Trigonal Cr2WRh9 from first principles

Cr2WRh9 was derived from CrRh3 (Pm-3m) by replacing 33.3% of the Cr by Mo in an ordered pattern, then replacing Mo by W.

Method
We optimised the atoms and lattice with plane-wave r2SCAN in our DFT code, keeping the symmetry. For comparison we relaxed it with the hybrid HSE06 (our DFT code), PBEsol (our DFT code) and the machine-learned potential PET-OMat-S.

Computing times, on virtual CPUs of a shared AMD EPYC server
Method | k-points | One run
r2SCAN (our DFT code) | 7×7×5 | 2.1 min on 1 CPU
PBEsol (our DFT code) | 7×7×5 | 55 s on 1 CPU
r2SCAN-L (VASP) | 7×7×5 | not given
r2SCAN (our DFT code, second run) | 7×7×5 | 56 s on 1 CPU
HSE06 (our DFT code) | 7×7×5 | 56 s on 16 CPUs
HISS (our DFT code) | 7×7×5 | 81 s on 16 CPUs
PET-OMat-S | n/a | under 1 s on 1 CPU
PBEsol+DMFT (w2dynamics) | 8×8×6 | not given
One run is the wall time to compute the 12-atom cell from scratch, at fixed geometry with those k-points, plus any analysis of its bands, orbitals and charges, which differs between methods. DMFT's k-points and times are for primitive cells, which can have fewer atoms, and one run covers its bands and all the iterations of its loop.

r2SCAN tends to overstate a metal's moments. HSE06 tends to make a metal's bands too wide and its moments too large, so a GGA is often nearer to measurement. The density of states is a broadened average over interpolated bands, and can be 20% or more from the value at the Fermi level itself. Bulk Cr2WRh9 was computed with parallel spins. At its relaxed geometry under PBEsol, the lower of two antiparallel starts ends about 80 meV per magnetic atom higher, and no other order was tried. That test may not hold for r2SCAN, which finds much larger moments.

Structure
{"space_group": "P-3m1 (No. 164)", "abc_angstrom": [5.38, 5.38, 6.583], "angles": [90, 90, 120], "sites": [["W", "1a", 0, 0, 0], ["Cr", "2d", 0.6667, 0.3333, 0.3287], ["Rh", "3e", 0, 0.5, 0], ["Rh", "6i", 0.1664, 0.3328, 0.3325]]}

Properties
Property | r2SCAN | HSE06 | PBEsol | PET-OMat-S
Formation energy (eV/atom) | −0.189 | n/a | −0.165 | −0.163
Spin moment per atom (μB) | 0.31 | 0.39 | 0.24 | n/a
Volume per atom (Å³) | 13.75 | n/a | 13.40 | 13.90
Bulk modulus (GPa) | n/a | n/a | 285 | 218
Density of states within 0.4 eV of E_F (states/eV per atom) | 0.89 | 0.64 | 0.90 | n/a
Shear modulus (GPa) | n/a | n/a | 179 | 149
Debye temperature from elasticity (K) | n/a | n/a | 525 | 481

It has no band gap in r2SCAN, and the states at the Fermi level are mainly Rh d. It has none in HSE06 either. Dynamical mean-field theory (PBEsol+DMFT in w2dynamics; U = 4.5 eV and J = 0.7 eV on Cr d; U = 4.5 eV and J = 0.67 eV on Rh d) describes the paramagnet at 600 K. Such results depend on U and J. The paramagnet is a metal whose carriers scatter strongly off the large moments of Cr, so no mass enhancement is given. It has unscreened d moments of up to 2.2 μB.

Stability
At 0 K, r2SCAN finds no imaginary vibration at the zone centre.